Trigonal AgTmSe2 from first principles

This crystal was derived from NaTmS2 (R-3m) by replacing S by Se, then replacing Na by Ag.

Method
The geometry is from PBEsol (VASP, 520 eV cutoff) under symmetry constraints. Single-point runs followed with all-electron LDA (FLEUR). Values from the machine-learned potential SevenNet-l3i5 follow a separate relaxation.

Computing times, on virtual CPUs of a shared AMD EPYC server
Method | k-points | One run
PBEsol (VASP) | 10×10×10 | not given
LDA (FLEUR) | 10×10×10 | 15 min on 2 CPUs
SevenNet-l3i5 | n/a | under 1 s on 1 CPU
One run is the wall time to compute the 4-atom cell from scratch, at fixed geometry with those k-points, plus any analysis of its bands, orbitals and charges, which differs between methods.

A machine-learned potential finds that this structure, once disturbed, distorts and gains at least 33 meV per atom. PBEsol: Without U the 4f levels lie too near the Fermi level. LDA: The open 4f shell is treated as ordinary bands, which puts it at or too near the Fermi level, so gaps aren't realistic. The Fermi velocity is from interpolated bands, which at times puts it 10 to 20% too low. The density of states is a broadened average over interpolated bands, and can be 20% or more from the value at the Fermi level itself. The spins were started parallel, and another order may lie lower.

Structure
data_AgTmSe2
_symmetry_space_group_name_H-M 'R-3m'
_symmetry_Int_Tables_number 166
_cell_length_a 4.123
_cell_length_b 4.123
_cell_length_c 18.297
_cell_angle_alpha 90
_cell_angle_beta 90
_cell_angle_gamma 120
loop_
_atom_site_label
_atom_site_fract_x
_atom_site_fract_y
_atom_site_fract_z
Ag1 0 0 0
Se1 0 0 0.2511
Tm1 0 0 0.5

Properties
Property | PBEsol | SevenNet-l3i5 | LDA
Formation energy (eV/atom) | −1.038 | −1.162 | n/a
Spin moment per atom (μB) | 0.44 | n/a | 0.42
Volume per atom (Å³) | 22.44 | 23.97 | n/a
Bulk modulus (GPa) | n/a | 57 | n/a
Density of states at E_F (states/eV per atom) | 2.43 | n/a | 3.95
Mean Fermi velocity (10⁵ m/s) | 0.8 | n/a | 0.6

It has no band gap in PBEsol, and the states at the Fermi level are mainly Tm f.

Stability
At 0 K, SevenNet-l3i5 finds a vibration that is very soft or unstable.